Relaxed structures: WZnAl2

In WZnAl2, one Al atom in 18 was replaced by Ga or Ge. All runs used one cell of 36 atoms, in which the atoms and the lattice relaxed.

WZnAl2 (I4/mmm), relaxed in optPBE-vdW (VASP):
{"group": "I4/mmm", "cell": {"a": 3.802, "c": 8.324}, "sites": [["Al", "4d", 0, 0.5, 0.25], ["W", "2a", 0, 0, 0], ["Zn", "2b", 0, 0, 0.5]]}

Ga substituting for Al in WZnAl2 (I4/mmm), 1 in 18, relaxed in r2SCAN (VASP):
{"group": "I-4m2", "cell": {"a": 11.29, "c": 8.238}, "sites": [["Al", "2a", 0, 0, 0], ["Al", "8g", 0.1659, 0.1659, 0.5], ["Al", "8g", 0.167, 0.167, 0], ["Al", "8i", 0, 0.3333, 0.5001], ["Al", "8i", 0, 0.3335, 0.9999], ["Ga", "2b", 0, 0, 0.5], ["W", "2d", 0, 0.5, 0.75], ["W", "8h", 0.1668, 0.3332, 0.25], ["W", "8i", 0, 0.1668, 0.7507], ["Zn", "2c", 0, 0.5, 0.25], ["Zn", "8h", 0.1666, 0.3334, 0.75], ["Zn", "8i", 0, 0.1672, 0.2469]]}

Ga substituting for Al in WZnAl2 (I4/mmm), 1 in 18, relaxed in PBEsol (GPAW):
{"group": "I-4m2", "cell": {"a": 11.258, "c": 8.247}, "sites": [["Al", "2a", 0, 0, 0], ["Al", "8g", 0.1662, 0.1662, 0.5], ["Al", "8g", 0.1669, 0.1669, 0], ["Al", "8i", 0, 0.3333, 0.5001], ["Al", "8i", 0, 0.3334, 0.9998], ["Ga", "2b", 0, 0, 0.5], ["W", "2d", 0, 0.5, 0.75], ["W", "8h", 0.1668, 0.3332, 0.25], ["W", "8i", 0, 0.1668, 0.7506], ["Zn", "2c", 0, 0.5, 0.25], ["Zn", "8h", 0.1666, 0.3334, 0.75], ["Zn", "8i", 0, 0.1671, 0.2475]]}

Ga substituting for Al in WZnAl2 (I4/mmm), 1 in 18, relaxed in optPBE-vdW (VASP):
{"group": "I-4m2", "cell": {"a": 11.402, "c": 8.33}, "sites": [["Al", "2a", 0, 0, 0], ["Al", "8g", 0.1661, 0.1661, 0.5], ["Al", "8g", 0.167, 0.167, 0], ["Al", "8i", 0, 0.3332, 0.5001], ["Al", "8i", 0, 0.3335, 0.9999], ["Ga", "2b", 0, 0, 0.5], ["W", "2d", 0, 0.5, 0.75], ["W", "8h", 0.1668, 0.3332, 0.25], ["W", "8i", 0, 0.167, 0.7509], ["Zn", "2c", 0, 0.5, 0.25], ["Zn", "8h", 0.1666, 0.3334, 0.75], ["Zn", "8i", 0, 0.1672, 0.2472]]}

Ge substituting for Al in WZnAl2 (I4/mmm), 1 in 18, relaxed in r2SCAN (VASP):
{"group": "I-4m2", "cell": {"a": 11.311, "c": 8.209}, "sites": [["Al", "2a", 0, 0, 0], ["Al", "8g", 0.167, 0.167, 0.5], ["Al", "8g", 0.167, 0.167, 0], ["Al", "8i", 0, 0.3332, 0.4998], ["Al", "8i", 0, 0.334, 0.9988], ["Ge", "2b", 0, 0, 0.5], ["W", "2d", 0, 0.5, 0.75], ["W", "8h", 0.1669, 0.3331, 0.25], ["W", "8i", 0, 0.1642, 0.748], ["Zn", "2c", 0, 0.5, 0.25], ["Zn", "8h", 0.1665, 0.3335, 0.75], ["Zn", "8i", 0, 0.1696, 0.2414]]}

Ge substituting for Al in WZnAl2 (I4/mmm), 1 in 18, relaxed in PBEsol (GPAW):
{"group": "I-4m2", "cell": {"a": 11.277, "c": 8.218}, "sites": [["Al", "2a", 0, 0, 0], ["Al", "8g", 0.167, 0.167, 0], ["Al", "8g", 0.167, 0.167, 0.5], ["Al", "8i", 0, 0.3332, 0.4998], ["Al", "8i", 0, 0.3339, 0.9988], ["Ge", "2b", 0, 0, 0.5], ["W", "2d", 0, 0.5, 0.75], ["W", "8h", 0.1669, 0.3331, 0.25], ["W", "8i", 0, 0.164, 0.7479], ["Zn", "2c", 0, 0.5, 0.25], ["Zn", "8h", 0.1665, 0.3335, 0.75], ["Zn", "8i", 0, 0.1695, 0.2425]]}

Ge substituting for Al in WZnAl2 (I4/mmm), 1 in 18, relaxed in optPBE-vdW (VASP):
{"group": "I-4m2", "cell": {"a": 11.423, "c": 8.303}, "sites": [["Al", "2a", 0, 0, 0], ["Al", "8g", 0.1669, 0.1669, 0], ["Al", "8g", 0.1672, 0.1672, 0.5], ["Al", "8i", 0, 0.3331, 0.4998], ["Al", "8i", 0, 0.334, 0.9988], ["Ge", "2b", 0, 0, 0.5], ["W", "2d", 0, 0.5, 0.75], ["W", "8h", 0.167, 0.333, 0.25], ["W", "8i", 0, 0.1644, 0.7483], ["Zn", "2c", 0, 0.5, 0.25], ["Zn", "8h", 0.1664, 0.3336, 0.75], ["Zn", "8i", 0, 0.1695, 0.2419]]}
